Relaxed structures: TaMoCo3Al7

In TaMoCo3Al7, one Al atom in 21 (next to 10 Al, 1 Mo and 1 Ta) was replaced by Si or Pb. All runs used one cell of 36 atoms, in which the atoms and the lattice relaxed.

TaMoCo3Al7 (P1), relaxed in r2SCAN:
36
Lattice="-7.2599 -4.1913 -0.0005 7.2601 -4.1916 0.0002 2.4204 1.3974 8.3027" pbc="T T T"
Al -0.818 -7.029 2.06
Al -3.184 -5.577 2.059
Al 1.656 -5.578 2.06
Al -5.678 -4.16 2.059
Al -0.838 -4.16 2.059
Al 4.002 -4.161 2.059
Al -3.238 -2.837 2.06
Al 1.602 -2.837 2.06
Al -0.764 -1.386 2.06
Mo 0 -5.588 4.149
Mo -2.42 -1.397 4.149
Mo 2.42 -1.397 4.15
Al -2.42 -4.191 4.258
Al 2.42 -4.191 4.258
Al 0 0 4.258
Al -4.839 -2.794 4.868
Al 0.001 -2.794 4.868
Al 4.841 -2.794 4.869
Co -1.173 -4.851 6.24
Co 1.226 -4.94 6.24
Co 3.667 -4.851 6.24
Co -2.47 -2.782 6.24
Co 2.37 -2.782 6.24
Co 7.21 -2.782 6.241
Co -1.194 -0.748 6.24
Co 1.247 -0.66 6.24
Co 3.646 -0.749 6.241
Ta -4.839 -2.794 7.681
Ta 0.001 -2.794 7.681
Ta 4.841 -2.794 7.682
Al 0.001 -5.588 8.216
Al -2.42 -4.191 8.195
Al 2.421 -4.191 8.195
Al -2.419 -1.397 8.216
Al 2.421 -1.397 8.216
Al 0 0 8.195

TaMoCo3Al7 (P1), relaxed in PBEsol:
36
Lattice="-7.2506 -4.1862 -0.0008 7.2508 -4.1866 0.0009 2.4178 1.3953 8.3017" pbc="T T T"
Al -0.812 -7.016 2.06
Al -3.186 -5.568 2.059
Al 1.648 -5.568 2.06
Al -5.67 -4.161 2.059
Al -0.836 -4.161 2.06
Al 3.998 -4.161 2.06
Al -3.229 -2.829 2.06
Al 1.604 -2.83 2.06
Al -0.769 -1.382 2.06
Mo 0 -5.582 4.153
Mo -2.417 -1.395 4.153
Mo 2.417 -1.396 4.153
Al -2.417 -4.186 4.26
Al 2.417 -4.186 4.261
Al 0 0 4.26
Al -4.833 -2.791 4.879
Al 0.001 -2.791 4.879
Al 4.835 -2.791 4.88
Co 1.242 -4.967 6.238
Co -1.152 -4.814 6.238
Co 3.682 -4.814 6.238
Co -2.503 -2.777 6.238
Co 2.33 -2.778 6.239
Co 7.164 -2.778 6.239
Co -1.175 -0.781 6.238
Co 3.659 -0.781 6.238
Co 1.265 -0.628 6.238
Ta -4.833 -2.791 7.671
Ta 0.001 -2.791 7.671
Ta 4.835 -2.791 7.672
Al 0.001 -5.582 8.213
Al -2.416 -4.187 8.19
Al 2.418 -4.187 8.191
Al -2.416 -1.395 8.213
Al 2.418 -1.396 8.214
Al 0.001 0 8.19

TaMoCo3Al7 (P1), relaxed in r2SCAN+rVV10:
36
Lattice="-7.2446 -4.1825 -0.0002 7.2447 -4.1827 0.0001 2.4151 1.3943 8.2884" pbc="T T T"
Al -0.818 -7.015 2.057
Al -3.176 -5.566 2.057
Al 1.654 -5.566 2.057
Al -5.666 -4.15 2.057
Al -0.837 -4.15 2.057
Al 3.993 -4.15 2.057
Al -3.232 -2.832 2.057
Al 1.597 -2.832 2.057
Al -0.761 -1.384 2.057
Mo 0 -5.577 4.144
Mo -2.415 -1.394 4.144
Mo 2.415 -1.394 4.144
Al -2.415 -4.183 4.251
Al 2.415 -4.183 4.251
Al 0 0 4.251
Al -4.829 -2.788 4.854
Al 0 -2.788 4.854
Al 4.83 -2.788 4.854
Co 1.221 -4.925 6.231
Co -1.174 -4.845 6.231
Co 3.656 -4.845 6.231
Co -2.461 -2.776 6.231
Co 2.369 -2.776 6.231
Co 7.199 -2.777 6.231
Co -1.194 -0.743 6.231
Co 1.241 -0.662 6.231
Co 3.636 -0.743 6.231
Ta -4.829 -2.788 7.662
Ta 0 -2.788 7.662
Ta 4.83 -2.789 7.662
Al 0 -5.577 8.204
Al -2.415 -4.183 8.184
Al 2.415 -4.183 8.184
Al -2.415 -1.394 8.204
Al 2.415 -1.394 8.204
Al 0 0 8.184

TaMoCo3Al7 (P1), relaxed in HSE06:
36
Lattice="-7.27 -4.196 -0.0012 7.2709 -4.1975 0.0002 2.4242 1.3997 8.2675" pbc="T T T"
Al -0.817 -7.03 2.064
Al -3.198 -5.585 2.061
Al 1.649 -5.585 2.062
Al -5.682 -4.172 2.061
Al -0.835 -4.172 2.061
Al 4.012 -4.173 2.062
Al -3.241 -2.833 2.064
Al 1.606 -2.833 2.064
Al -0.775 -1.389 2.062
Mo 0 -5.595 4.16
Mo -2.424 -1.398 4.161
Mo 2.423 -1.399 4.161
Al -2.423 -4.196 4.26
Al 2.424 -4.196 4.26
Al 0 0.001 4.261
Al -4.845 -2.796 4.82
Al 0.002 -2.796 4.82
Al 4.849 -2.797 4.821
Co -1.226 -4.948 6.217
Co 1.175 -4.854 6.218
Co 3.621 -4.948 6.218
Co 6.022 -4.855 6.218
Co -2.367 -2.783 6.218
Co 2.48 -2.783 6.218
Co 7.327 -2.784 6.219
Co 1.197 -0.751 6.218
Co 3.598 -0.658 6.219
Ta -4.845 -2.797 7.609
Ta 0.002 -2.798 7.61
Ta 4.849 -2.798 7.61
Al -2.422 -4.196 8.137
Al 2.425 -4.197 8.138
Al 0.001 0 8.138
Al 0.002 -5.595 8.168
Al -2.422 -1.398 8.168
Al 2.425 -1.399 8.169

Si substituting for Al (next to 10 Al, 1 Mo and 1 Ta) in TaMoCo3Al7 (P1), 1 in 21, relaxed in r2SCAN:
36
Lattice="-7.2431 -4.1761 0.0006 7.2582 -4.2022 -0.0364 2.3933 1.4273 8.2751" pbc="T T T"
Si -0.879 -4.258 1.932
Al -0.821 -7.071 2.012
Al 1.698 -5.606 2.039
Al -5.676 -4.174 2.019
Al 3.99 -4.174 2.005
Al -3.202 -2.839 2.045
Al -3.175 -5.592 2.051
Al 1.566 -2.886 2.052
Al -0.767 -1.449 2.097
Mo -0.027 -5.506 4.028
Mo 4.815 -5.558 4.108
Mo 2.407 -1.372 4.11
Al 2.412 -4.151 4.231
Al 7.252 -4.161 4.207
Al -2.409 -4.124 4.216
Al 2.391 -6.941 4.831
Al 4.838 -2.745 4.83
Al -0.001 -2.734 4.941
Co 1.205 -4.886 6.189
Co -1.184 -4.809 6.18
Co 3.644 -4.83 6.197
Co -2.471 -2.735 6.221
Co 2.375 -2.742 6.22
Co 7.2 -2.743 6.162
Co -1.222 -0.687 6.218
Co 3.624 -0.699 6.191
Co 1.228 -0.633 6.217
Ta 2.417 -6.947 7.632
Ta 4.811 -2.765 7.634
Ta 0.005 -2.758 7.742
Al 2.412 -4.167 8.15
Al 7.245 -4.159 8.124
Al -0.015 -5.558 8.151
Al -2.415 -4.16 8.155
Al -2.417 -1.356 8.193
Al 2.414 -1.361 8.182

Si substituting for Al (next to 10 Al, 1 Mo and 1 Ta) in TaMoCo3Al7 (P1), 1 in 21, relaxed in PBEsol:
36
Lattice="-7.2352 -4.1732 0.0041 7.2488 -4.1966 -0.0385 2.3875 1.425 8.2708" pbc="T T T"
Si -0.878 -4.258 1.936
Al -0.817 -7.06 2.01
Al 1.687 -5.598 2.04
Al -5.67 -4.177 2.02
Al 3.985 -4.175 2.002
Al -3.195 -2.834 2.044
Al -3.176 -5.588 2.054
Al 1.566 -2.879 2.052
Al -0.768 -1.452 2.101
Mo -0.03 -5.502 4.033
Mo 4.807 -5.553 4.107
Mo 2.402 -1.372 4.111
Al 7.238 -4.155 4.204
Al -2.412 -4.12 4.219
Al 2.409 -4.147 4.231
Al 2.387 -6.934 4.843
Al 4.827 -2.743 4.842
Al -0.007 -2.735 4.939
Co 1.213 -4.905 6.183
Co -1.172 -4.783 6.177
Co 3.652 -4.801 6.193
Co -2.498 -2.733 6.22
Co 2.34 -2.738 6.216
Co 7.161 -2.739 6.154
Co -1.21 -0.712 6.215
Co 3.63 -0.724 6.186
Co 1.238 -0.609 6.209
Ta 2.411 -6.94 7.625
Ta 4.802 -2.763 7.628
Ta 0.001 -2.755 7.73
Al -0.017 -5.553 8.145
Al 2.405 -4.163 8.143
Al 7.235 -4.154 8.115
Al -2.415 -4.158 8.151
Al -2.418 -1.355 8.19
Al 2.409 -1.358 8.176

Si substituting for Al (next to 10 Al, 1 Mo and 1 Ta) in TaMoCo3Al7 (P1), 1 in 21, relaxed in r2SCAN+rVV10:
36
Lattice="-7.2285 -4.167 0 7.2439 -4.1939 -0.0353 2.3893 1.4239 8.2618" pbc="T T T"
Si -0.875 -4.245 1.931
Al -0.82 -7.057 2.01
Al -3.166 -5.581 2.048
Al 1.696 -5.596 2.038
Al -5.665 -4.163 2.016
Al 3.982 -4.163 2.003
Al -3.197 -2.835 2.042
Al 1.561 -2.881 2.05
Al -0.764 -1.446 2.094
Mo -0.025 -5.495 4.025
Mo 4.806 -5.546 4.104
Mo 2.403 -1.369 4.105
Al 7.238 -4.153 4.201
Al -2.403 -4.116 4.209
Al 2.408 -4.143 4.225
Al 2.389 -6.928 4.818
Al 4.829 -2.741 4.816
Al 0 -2.73 4.922
Co 1.204 -4.877 6.182
Co -1.181 -4.799 6.172
Co 3.638 -4.82 6.189
Co -2.464 -2.73 6.212
Co 2.37 -2.737 6.211
Co 7.186 -2.739 6.154
Co -1.217 -0.687 6.209
Co 3.618 -0.698 6.182
Co 1.225 -0.632 6.208
Ta 2.413 -6.933 7.615
Ta 4.803 -2.76 7.616
Ta 0.005 -2.752 7.718
Al -0.013 -5.546 8.14
Al -2.411 -4.153 8.146
Al 2.409 -4.158 8.14
Al 7.231 -4.15 8.115
Al -2.412 -1.353 8.181
Al 2.41 -1.359 8.171

Si substituting for Al (next to 10 Al, 1 Mo and 1 Ta) in TaMoCo3Al7 (P1), 1 in 21, relaxed in HSE06:
36
Lattice="-7.2621 -4.188 -0.0009 7.2728 -4.2066 -0.0296 2.4042 1.4264 8.2262" pbc="T T T"
Si -0.873 -4.275 1.935
Al -0.826 -7.079 2.015
Al -3.195 -5.601 2.043
Al 1.69 -5.611 2.035
Al -5.685 -4.182 2.021
Al 4.003 -4.183 2.01
Al -3.206 -2.838 2.039
Al 1.57 -2.882 2.054
Al -0.777 -1.453 2.094
Mo -0.024 -5.527 4.037
Mo 4.827 -5.571 4.115
Mo 2.418 -1.373 4.114
Al 2.415 -4.165 4.229
Al 7.268 -4.173 4.21
Al -2.412 -4.137 4.212
Al 2.392 -6.957 4.79
Al 4.859 -2.751 4.785
Al 0.001 -2.75 4.888
Co 7.297 -2.749 6.132
Co -1.223 -4.888 6.152
Co 3.613 -4.918 6.165
Co 1.167 -4.827 6.166
Co 6.011 -4.835 6.151
Co -2.392 -2.743 6.192
Co 2.465 -2.749 6.186
Co 1.199 -0.707 6.189
Co 3.594 -0.634 6.158
Ta 2.424 -6.965 7.565
Ta 4.823 -2.771 7.561
Ta 0.006 -2.771 7.663
Al -0.014 -5.577 8.093
Al -2.423 -4.173 8.087
Al 2.419 -4.178 8.081
Al 7.261 -4.169 8.057
Al -2.421 -1.36 8.132
Al 2.425 -1.367 8.122

Pb substituting for Al (next to 10 Al, 1 Mo and 1 Ta) in TaMoCo3Al7 (P1), 1 in 21, relaxed in r2SCAN:
36
Lattice="-7.314 -4.2152 0.0231 7.3163 -4.2192 -0.0097 2.4193 1.3918 8.3612" pbc="T T T"
Al 1.722 -2.823 2.008
Al -0.78 -1.284 2.04
Al -0.822 -7.087 2.098
Al -3.289 -5.646 2.069
Al 1.683 -5.63 2.088
Al -5.741 -4.194 2.083
Al 4.045 -4.211 2.072
Pb -0.872 -4.107 2.101
Al -3.381 -2.819 2.131
Mo -2.431 -1.414 4.183
Mo 2.417 -1.419 4.16
Mo 0.035 -5.689 4.254
Al 2.431 -4.221 4.29
Al 0 -0.023 4.307
Al -2.531 -4.231 4.366
Al 4.853 -2.82 4.941
Al -4.884 -2.829 5.001
Al 0.015 -2.79 4.98
Co 1.238 -5.016 6.289
Co -1.179 -4.884 6.287
Co 3.711 -4.883 6.257
Co -2.499 -2.803 6.3
Co 2.356 -2.82 6.292
Co 7.229 -2.823 6.296
Co -1.205 -0.784 6.295
Co 3.661 -0.778 6.273
Co 1.24 -0.675 6.285
Ta -0.041 -2.834 7.713
Ta -4.9 -2.832 7.802
Ta 4.865 -2.83 7.756
Al 2.464 -4.271 8.207
Al -2.452 -4.22 8.23
Al 2.463 -1.382 8.201
Al -0.011 -5.633 8.281
Al -2.456 -1.423 8.271
Al -0.027 -0.036 8.258

Pb substituting for Al (next to 10 Al, 1 Mo and 1 Ta) in TaMoCo3Al7 (P1), 1 in 21, relaxed in PBEsol:
36
Lattice="-7.3032 -4.2102 0.0257 7.3049 -4.2132 -0.0118 2.413 1.3897 8.3564" pbc="T T T"
Al 1.716 -2.82 2.013
Al -0.786 -1.283 2.04
Al -0.819 -7.073 2.098
Al -3.285 -5.641 2.08
Al 1.673 -5.622 2.09
Al -5.732 -4.196 2.085
Al 4.036 -4.21 2.072
Pb -0.874 -4.105 2.1
Al -3.376 -2.811 2.136
Mo -2.429 -1.413 4.186
Mo 2.411 -1.416 4.165
Mo 0.031 -5.681 4.253
Al 2.424 -4.217 4.293
Al -0.004 -0.021 4.307
Al -2.53 -4.223 4.368
Al 4.847 -2.816 4.943
Al -4.88 -2.824 5.005
Al 0.009 -2.79 4.968
Co 1.253 -5.042 6.288
Co -1.158 -4.844 6.28
Co 3.722 -4.845 6.253
Co -2.536 -2.798 6.301
Co 2.315 -2.816 6.288
Co 7.182 -2.818 6.288
Co -1.187 -0.816 6.291
Co 3.672 -0.81 6.269
Co 1.255 -0.645 6.279
Ta -0.039 -2.83 7.692
Ta 4.854 -2.826 7.74
Ta -4.894 -2.828 7.79
Al 2.458 -4.264 8.202
Al -2.447 -4.216 8.226
Al 2.458 -1.379 8.196
Al -0.014 -5.626 8.275
Al -2.453 -1.421 8.267
Al -0.029 -0.035 8.25

Pb substituting for Al (next to 10 Al, 1 Mo and 1 Ta) in TaMoCo3Al7 (P1), 1 in 21, relaxed in r2SCAN+rVV10:
36
Lattice="-7.2969 -4.2061 0.0225 7.2995 -4.2108 -0.0114 2.413 1.3911 8.3462" pbc="T T T"
Al 1.713 -2.818 2.007
Al -0.775 -1.287 2.04
Al -0.824 -7.075 2.096
Al -3.281 -5.637 2.068
Al 1.679 -5.618 2.084
Al -5.729 -4.183 2.077
Al 4.034 -4.205 2.065
Pb -0.874 -4.103 2.09
Al -3.377 -2.817 2.134
Mo 0.032 -5.672 4.243
Mo -2.426 -1.408 4.177
Mo 2.41 -1.412 4.153
Al 2.425 -4.21 4.28
Al -0.001 -0.019 4.298
Al -2.521 -4.22 4.357
Al 4.843 -2.812 4.922
Al -4.873 -2.819 4.983
Al 0.013 -2.784 4.962
Co 3.699 -4.875 6.246
Co 1.234 -4.999 6.277
Co -1.178 -4.875 6.278
Co -2.489 -2.795 6.29
Co 2.356 -2.812 6.279
Co 7.217 -2.815 6.284
Co -1.204 -0.775 6.284
Co 3.652 -0.771 6.262
Co 1.235 -0.673 6.274
Ta -0.039 -2.826 7.693
Ta 4.854 -2.821 7.734
Ta -4.888 -2.823 7.781
Al 2.458 -4.26 8.194
Al -2.446 -4.208 8.218
Al 2.458 -1.378 8.186
Al -0.027 -0.034 8.247
Al -0.01 -5.619 8.267
Al -2.449 -1.417 8.259

Pb substituting for Al (next to 10 Al, 1 Mo and 1 Ta) in TaMoCo3Al7 (P1), 1 in 21, relaxed in HSE06:
36
Lattice="-7.329 -4.2243 0.0212 7.3326 -4.2305 -0.0135 2.4231 1.4004 8.3075" pbc="T T T"
Al 1.719 -2.836 2.013
Al -0.788 -1.298 2.048
Al -0.822 -7.105 2.093
Al -3.302 -5.669 2.065
Al 1.673 -5.65 2.084
Al -5.749 -4.214 2.072
Al 4.055 -4.23 2.065
Pb -0.883 -4.14 2.069
Al -3.387 -2.818 2.131
Mo 0.025 -5.694 4.249
Mo -2.436 -1.41 4.188
Mo 2.426 -1.417 4.151
Al 2.439 -4.231 4.279
Al 0.008 -0.014 4.305
Al -2.535 -4.238 4.35
Al 0.037 -2.776 4.906
Al 4.854 -2.824 4.884
Al -4.903 -2.825 4.962
Co -1.263 -5.029 6.246
Co 3.65 -5.019 6.216
Co 1.159 -4.886 6.242
Co 6.05 -4.876 6.243
Co -2.334 -2.805 6.248
Co 2.518 -2.815 6.246
Co 3.588 -0.627 6.234
Co 7.39 -2.82 6.256
Co 1.171 -0.795 6.264
Ta -0.047 -2.829 7.628
Ta -4.913 -2.839 7.742
Ta 4.878 -2.836 7.674
Al 2.466 -4.279 8.121
Al 2.473 -1.384 8.132
Al -0.009 -5.638 8.208
Al -2.456 -4.227 8.152
Al -2.462 -1.425 8.2
Al -0.029 -0.029 8.187
